Relaxed structures: GdN

Films of GdN with (001) faces were cut to different thicknesses. Each has the bulk's composition, and bare surfaces. The in-plane lattice was held at the bulk's, and all atoms relaxed.

GdN (Fm-3m), spin-polarized, relaxed in LDA (VASP):
{"group": "Fm-3m", "cell": {"a": 4.888}, "sites": [["Gd", "4a", 0, 0, 0], ["N", "4b", 0, 0, 0.5]]}

The (001) surface of GdN (Fm-3m), 4.9 Å film, spin-polarized, relaxed in LDA (VASP):
4
Lattice="3.4559 0 0 0 3.4559 0 0 0 15.4437" pbc="T T F"
Gd 1.728 1.728 6.543
N 0 0 6.675
N 1.728 1.728 8.769
Gd 0 0 8.901

The (001) surface of GdN (Fm-3m), 7.3 Å film, spin-polarized, relaxed in LDA (VASP):
6
Lattice="3.4559 0 0 0 3.4559 0 0 0 17.8874" pbc="T T F"
N 0 0 6.618
Gd 1.728 1.728 6.555
Gd 0 0 8.944
N 1.728 1.728 8.944
N 0 0 11.27
Gd 1.728 1.728 11.332

The (001) surface of GdN (Fm-3m), 9.8 Å film, spin-polarized, relaxed in LDA (VASP):
8
Lattice="3.4559 0 0 0 3.4559 0 0 0 20.331" pbc="T T F"
N 0 0 6.64
Gd 1.728 1.728 6.55
Gd 0 0 8.945
N 1.728 1.728 8.883
N 0 0 11.448
Gd 1.728 1.728 11.386
N 1.728 1.728 13.691
Gd 0 0 13.781

The (001) surface of GdN (Fm-3m), 12.2 Å film, spin-polarized, relaxed in LDA (VASP):
10
Lattice="3.4559 0 0 0 3.4559 0 0 0 22.7747" pbc="T T F"
N 0 0 6.634
Gd 1.728 1.728 6.552
Gd 0 0 8.945
N 1.728 1.728 8.902
N 0 0 11.387
Gd 1.728 1.728 11.387
Gd 0 0 13.83
N 1.728 1.728 13.873
N 0 0 16.141
Gd 1.728 1.728 16.223
